Relaxed structures: TeO2

Films of TeO2 were cut with (010) or (100) faces. Each has the bulk's composition, and bare surfaces. The in-plane lattice was held at the bulk's, and all atoms relaxed.

TeO2 (Ima2), relaxed in HSE06 (our DFT code):
{"group": "Ima2", "cell": {"a": 6.89, "b": 13.2, "c": 4.58}, "sites": [["O", "4b", 0.25, 0.5151, 0.5077], ["O", "4b", 0.25, 0.7054, 0.5931], ["O", "8c", 0.0547, 0.1483, 0.7238], ["Te", "4b", 0.25, 0.1249, 0.0003], ["Te", "4b", 0.25, 0.6454, 0.2196]]}

TeO2 (Ima2), relaxed in MS1 (VASP):
{"group": "Ima2", "cell": {"a": 6.946, "b": 13.281, "c": 4.543}, "sites": [["O", "4b", 0.25, 0.0155, 0.9825], ["O", "4b", 0.25, 0.2045, 0.8987], ["O", "8c", 0.0548, 0.647, 0.7847], ["Te", "4b", 0.25, 0.1445, 0.2818], ["Te", "4b", 0.25, 0.6252, 0.4993]]}

The (010) surface of TeO2 (Ima2), 13.1 Å film, relaxed in HSE06 (our DFT code):
24
Lattice="4.5767 0 0 0 6.8978 0 0 0 24.8342" pbc="T T F"
O 2.225 1.724 6.094
Te 3.571 1.724 7.249
O 3.668 3.816 7.477
Te 2.388 5.173 7.517
O 3.668 6.53 7.477
O 2.331 1.724 8.845
O 2.075 5.173 9.355
Te 2.208 1.724 10.714
Te 3.423 5.173 11.024
O 3.435 0.388 11.121
O 3.435 3.06 11.121
O 1.728 5.173 11.837
O 4.017 5.173 12.997
O 1.147 0.388 13.713
O 1.147 3.06 13.713
Te 1.134 5.173 13.81
Te 4.497 1.724 14.12
O 4.363 5.173 15.479
O 0.043 1.724 15.989
Te 0.1 5.173 17.317
O 1.38 3.816 17.357
O 1.38 6.53 17.357
Te 1.283 1.724 17.585
O 4.513 1.724 18.74

The (010) surface of TeO2 (Ima2), 13.1 Å film, relaxed in PBEsol (our DFT code):
24
Lattice="4.3403 0 0 0 6.9199 0 0 0 24.8342" pbc="T T F"
O 1.98 1.73 6.159
Te 3.378 1.73 7.291
O 3.526 3.837 7.499
Te 2.201 5.19 7.52
O 3.526 6.543 7.499
O 2.095 1.73 8.907
O 1.871 5.19 9.37
Te 2.1 1.73 10.801
Te 3.332 5.19 11.004
O 3.399 0.398 11.128
O 3.399 3.062 11.128
O 1.583 5.19 11.809
O 3.754 5.19 13.025
O 1.229 0.398 13.706
O 1.229 3.062 13.706
Te 1.162 5.19 13.83
Te 4.27 1.73 14.033
O 4.042 5.19 15.464
O 4.265 1.73 15.927
O 1.356 3.837 17.336
Te 0.031 5.19 17.314
O 1.356 6.543 17.336
Te 1.208 1.73 17.543
O 4.15 1.73 18.675

The (010) surface of TeO2 (Ima2), 13.1 Å film, relaxed in r2SCAN (our DFT code):
24
Lattice="4.5012 0 0 0 6.8854 0 0 0 24.8342" pbc="T T F"
O 2.229 1.721 6.134
Te 3.559 1.721 7.325
Te 2.34 5.164 7.54
O 3.65 3.818 7.565
O 3.65 6.51 7.565
O 2.24 1.721 8.88
O 1.958 5.164 9.371
Te 2.132 1.721 10.759
Te 3.379 5.164 11.019
O 3.395 0.395 11.15
O 3.395 3.048 11.15
O 1.664 5.164 11.832
O 3.914 5.164 13.002
O 1.145 0.395 13.684
O 1.145 3.048 13.684
Te 1.129 5.164 13.815
Te 4.383 1.721 14.075
O 4.209 5.164 15.463
O 4.49 1.721 15.955
O 1.4 3.818 17.269
Te 0.089 5.164 17.295
O 1.4 6.51 17.269
Te 1.309 1.721 17.509
O 4.48 1.721 18.7

The (010) surface of TeO2 (Ima2), 13.1 Å film, relaxed in MS1 (VASP):
24
Lattice="4.5426 0 0 0 6.9453 0 0 0 24.8342" pbc="T T F"
O 2.198 1.736 6.038
Te 3.555 1.736 7.221
O 3.68 3.843 7.452
Te 2.373 5.209 7.475
O 3.68 6.575 7.452
O 2.26 1.736 8.81
O 2.024 5.209 9.33
Te 2.181 1.736 10.704
Te 3.398 5.209 11.006
O 3.441 0.392 11.097
O 3.441 3.08 11.097
O 1.671 5.209 11.817
O 3.943 5.209 13.017
O 1.17 0.392 13.737
O 1.17 3.08 13.737
Te 1.127 5.209 13.828
Te 4.452 1.736 14.13
O 4.296 5.209 15.504
O 4.531 1.736 16.024
O 1.408 3.843 17.382
Te 0.102 5.209 17.359
O 1.408 6.575 17.382
Te 1.284 1.736 17.614
O 4.47 1.736 18.796

The (100) surface of TeO2 (Ima2), 10.4 Å film, relaxed in HSE06 (our DFT code):
36
Lattice="13.2095 0 0 0 4.5767 0 0 0 22.6047" pbc="T T F"
O 12.596 1.159 6.802
O 7.218 3.447 6.802
O 3.98 1.232 7.908
O 2.624 3.52 7.908
Te 11.8 0.227 8.107
Te 1.944 0.673 8.124
Te 8.015 2.515 8.107
Te 4.661 2.961 8.124
O 6.327 2.057 8.99
O 0.277 4.346 8.99
O 11.294 1.68 9.221
O 8.52 3.968 9.221
O 2.358 0.891 9.998
O 4.247 3.179 9.998
Te 1.229 0.007 11.302
O 10.669 0.085 11.302
O 0.019 1.387 11.302
Te 11.228 1.883 11.302
Te 5.376 2.296 11.302
O 9.145 2.373 11.302
O 6.586 3.676 11.302
Te 8.587 4.171 11.302
O 2.358 0.891 12.607
O 4.247 3.179 12.607
O 11.294 1.68 13.384
O 8.52 3.968 13.384
O 6.327 2.057 13.614
O 0.277 4.346 13.614
Te 11.8 0.227 14.498
Te 1.944 0.673 14.481
Te 8.015 2.515 14.498
Te 4.661 2.961 14.481
O 3.98 1.232 14.697
O 2.624 3.52 14.697
O 12.596 1.159 15.803
O 7.218 3.447 15.803

The (100) surface of TeO2 (Ima2), 10.4 Å film, relaxed in PBEsol (our DFT code):
36
Lattice="13.0732 0 0 0 4.3403 0 0 0 22.6047" pbc="T T F"
O 12.585 0.959 6.823
O 7.025 3.129 6.823
O 3.961 1.181 7.808
O 2.576 3.351 7.808
Te 1.888 0.769 8.103
Te 4.649 2.939 8.103
Te 11.684 0.106 8.156
Te 7.926 2.276 8.156
O 6.24 1.857 9.087
O 0.297 4.027 9.087
O 11.177 1.663 9.174
O 8.432 3.833 9.174
O 2.382 0.959 9.989
O 4.155 3.13 9.989
O 0.069 1.409 11.302
Te 11.155 1.825 11.302
Te 5.244 2.158 11.302
O 8.976 2.167 11.302
O 6.468 3.579 11.302
Te 8.454 3.995 11.302
Te 1.292 4.328 11.302
O 10.634 4.337 11.302
O 2.382 0.959 12.615
O 4.155 3.13 12.615
O 11.177 1.663 13.431
O 8.432 3.833 13.431
O 6.24 1.857 13.517
O 0.297 4.027 13.517
Te 11.684 0.106 14.449
Te 7.926 2.276 14.449
Te 1.888 0.769 14.502
Te 4.649 2.939 14.502
O 3.961 1.181 14.797
O 2.576 3.351 14.797
O 12.585 0.959 15.781
O 7.025 3.129 15.781

The (100) surface of TeO2 (Ima2), 10.4 Å film, relaxed in r2SCAN (our DFT code):
36
Lattice="13.0974 0 0 0 4.5012 0 0 0 22.6047" pbc="T T F"
O 12.455 1.103 6.789
O 7.191 3.353 6.789
O 3.962 1.191 7.882
O 2.586 3.441 7.882
Te 11.65 0.205 8.126
Te 1.905 0.68 8.111
Te 7.996 2.455 8.126
Te 4.643 2.931 8.111
O 6.292 1.98 8.997
O 0.257 4.23 8.997
O 11.198 1.717 9.21
O 8.448 3.968 9.21
O 2.356 0.886 9.992
O 4.193 3.137 9.992
O 10.57 0.125 11.302
O 0.03 1.344 11.302
Te 11.16 1.927 11.302
Te 5.299 2.212 11.302
O 9.076 2.376 11.302
O 6.519 3.595 11.302
Te 8.486 4.178 11.302
Te 1.25 4.462 11.302
O 2.356 0.886 12.613
O 4.193 3.137 12.613
O 11.198 1.717 13.395
O 8.448 3.968 13.395
O 6.292 1.98 13.607
O 0.257 4.23 13.607
Te 11.65 0.205 14.479
Te 1.905 0.68 14.493
Te 7.996 2.455 14.479
Te 4.643 2.931 14.493
O 3.962 1.191 14.723
O 2.586 3.441 14.723
O 12.455 1.103 15.815
O 7.191 3.353 15.815

The (100) surface of TeO2 (Ima2), 10.4 Å film, relaxed in MS1 (VASP):
36
Lattice="13.2831 0 0 0 4.5426 0 0 0 22.6047" pbc="T T F"
O 12.728 1.101 6.773
O 7.197 3.372 6.773
O 4.009 1.234 7.857
O 2.633 3.506 7.857
Te 11.883 0.186 8.098
Te 1.948 0.717 8.099
Te 8.042 2.457 8.098
Te 4.693 2.988 8.099
O 6.344 2.016 9.017
O 0.297 4.288 9.017
O 11.36 1.679 9.189
O 8.564 3.95 9.189
O 2.388 0.936 9.992
O 4.254 3.208 9.992
Te 1.248 0.022 11.302
O 10.785 0.01 11.302
O 0.032 1.437 11.302
Te 11.296 1.847 11.302
Te 5.393 2.293 11.302
O 9.139 2.282 11.302
O 6.609 3.709 11.302
Te 8.629 4.118 11.302
O 2.388 0.936 12.613
O 4.254 3.208 12.613
O 11.36 1.679 13.415
O 8.564 3.95 13.415
O 6.344 2.016 13.588
O 0.297 4.288 13.588
Te 11.883 0.186 14.507
Te 1.948 0.717 14.506
Te 8.042 2.457 14.507
Te 4.693 2.988 14.506
O 4.009 1.234 14.748
O 2.633 3.506 14.748
O 12.728 1.101 15.831
O 7.197 3.372 15.831
